Orthorhombic Li2MnTa2O7 from first principles

The starting structure is that of Li2CaTa2O7 (Cmcm), with Ca replaced by Mn.

VASP relaxed the atoms and the lattice in PBE+U, with PBE PAW potentials (Li_sv, O, Mn_pv, Ta_pv), a 520 eV cutoff, Gaussian smearing of 0.05 eV, U = 3.9 eV on Mn d and 5×5×4 k-points along the computed cell's own vectors. r2SCAN was run once at that geometry, with no U, from the same starting spins. The spins are collinear and spin–orbit coupling is left out, so no moment has an orbital part. An atom's moment is the part within a sphere round it, so the atoms' moments needn't add up to the cell's. In a test, such moments on V to Ni lay typically 0.2 to 0.4 μB from measured ordered moments. In a test, a search of spin orders like the one below ended with antiparallel spins for three in four known antiferromagnets, and with parallel ones for seven in eight ferromagnets.

Computing times, on virtual CPUs of a shared Intel Xeon server
Method | k-points | Work | Runs | Total CPU time
PBE+U (VASP) | 5×5×4 | 1 cell of 24 atoms, relaxed | 5 | 2.4 h
r2SCAN (VASP) | 5×5×4 | 1 cell of 24 atoms, fixed geometry | 1 | 80 min
A total includes any relaxation, mostly from another method's geometry, and further runs for band edges, spin states, other properties or references, whose cells and meshes can differ.

A machine-learned potential finds that the relaxed structure, once disturbed, distorts and gains about 9 meV per atom or more. The PBE+U formation energy is against the pure elements, each relaxed by the same method but with no U on Mn. It includes the fitted corrections of Wang et al. (2021) that the Materials Project uses: −0.687 eV for each O and −1.668 eV for each Mn. In a test on known compounds, such values lay typically 0.05 eV per atom from measured enthalpies, and over 0.18 in one case of ten. It doesn't show whether the crystal is stable against other compounds.

The crystal is orthorhombic (Cmcm). Its 24-atom cell in JSON:
{"lattice_angstrom": [[9.1632, -2.6984, 0.0], [9.1632, 2.6984, 0.0], [0.0, 0.0, 5.6036]], "species": ["Li", "Li", "Li", "Li", "O", "O", "O", "O", "O", "O", "O", "O", "O", "O", "O", "O", "O", "O", "Mn", "Mn", "Ta", "Ta", "Ta", "Ta"], "fractional": [[0.7373, 0.7373, 0.5], [0.7373, 0.7373, 0.0], [0.2627, 0.2627, 0.5], [0.2627, 0.2627, 0.0], [0.382, 0.618, 0.25], [0.618, 0.382, 0.75], [0.9612, 0.6196, 0.25], [0.6196, 0.9612, 0.75], [0.0388, 0.3804, 0.75], [0.3804, 0.0388, 0.25], [0.3737, 0.3737, 0.5], [0.3737, 0.3737, 0.0], [0.6263, 0.6263, 0.5], [0.6263, 0.6263, 0.0], [0.9248, 0.9248, 0.5], [0.9248, 0.9248, 0.0], [0.0752, 0.0752, 0.5], [0.0752, 0.0752, 0.0], [0.7717, 0.2283, 0.25], [0.2283, 0.7717, 0.75], [0.1417, 0.6384, 0.25], [0.6384, 0.1417, 0.75], [0.8583, 0.3616, 0.75], [0.3616, 0.8583, 0.25]]}

Spin moments in μB, in the same order of atoms:
PBE+U: 0.00 0.00 0.00 0.00 −0.01 0.01 0.00 0.00 0.00 0.00 0.00 0.00 0.00 0.00 0.00 0.00 0.00 0.00 4.63 −4.63 0.00 0.00 0.00 0.00
r2SCAN: 0.00 0.00 0.00 0.00 0.00 0.00 0.00 0.00 0.00 0.00 0.00 0.00 0.00 0.00 0.00 0.00 0.00 0.00 4.56 −4.56 0.00 0.00 0.00 0.00

Property | Method and value
Net spin moment of the 24-atom cell | PBE+U gives 0.00 μB, r2SCAN gives 0.00 μB
Formation energy | PBE+U gives −2.920 eV/atom
Volume | PBE+U gives 11.55 Å³ per atom

In PBE+U the state given has antiparallel spins that cancel, and a gap at the computed k-points. Its spins started with sizes of 5 μB on Mn. The crystal was first relaxed from a start with parallel spins, and one other pattern of signs was then tried at that geometry. That lay 6 meV per atom of Mn below the first state, so it was relaxed in its turn and is the one given. The first had parallel spins, with a net moment of 10.00 μB for this cell. So small a difference leaves the true order open. The relaxation kept the symmetry of the atoms and their starting spins. Any distortions of under 0.02 Å were then averaged out.